Crystal record: Ga2Al2SiO8 (Cm)

The starting structure is that of Ga4GeO8 (C2/m), with Ge replaced by Si and half of the Ga replaced by Al in one ordered arrangement.

Method
Structure relaxed by PBE in the program VASP. Also run on that structure: mBJ (VASP). Relaxed separately: the machine-learned potential SevenNet-0.

Computing times, on virtual CPUs of a shared server
Method | k-points | One run
PBE (VASP) | 9×9×9 | 3.1 min on 6 CPUs
mBJ (VASP) | 9×9×9 | 4.9 min on 8 CPUs
SevenNet-0 | n/a | under 1 s on 1 CPU
One run is the wall time to compute the 13-atom cell from scratch, at fixed geometry with those k-points, plus any analysis of its bands, orbitals and charges, which differs between methods.

Properties
Property | Method and value
Band gap (eV) | PBE gives 3.16, mBJ gives 5.19
Formation energy (eV/atom) | PBE gives −2.454, SevenNet-0 gives −2.489
Volume per atom (Å³) | PBE gives 10.35, SevenNet-0 gives 10.34
Bulk modulus (GPa) | SevenNet-0 gives 167
Harmonic-mean electron mass (m_e) | PBE gives 0.354
Harmonic-mean hole mass (m_e) | PBE gives 3.70

In PBE the gap is nearly direct; the valence edge is mainly O p; the conduction edge is mainly O s and Ga s.

Stability
At 0 K, SevenNet-0 finds no imaginary vibration in a supercell of 26 atoms.

Structure
The crystal is monoclinic, Cm (No. 8), with a = 12.229 Å, b = 2.931 Å, c = 9.282 Å, β = 126.0°. Its sites are O 2a (0.8932, 0, 0.299), 2a (0.1195, 0, 0.702), 2a (0.4434, 0, 0.074), 2a (0.5531, 0, 0.931), 2a (0.6429, 0, 0.466), 2a (0.8414, 0, 0.788), 2a (0.1522, 0, 0.205), 2a (0.3521, 0, 0.540); Al 2a (0.4656, 0, 0.282), 2a (0.2420, 0, 0.639); Si 2a (0.9945, 0, 0.997); Ga 2a (0.5414, 0, 0.724), 2a (0.7586, 0, 0.354). Si has 6 O at 1.73 to 1.89 Å.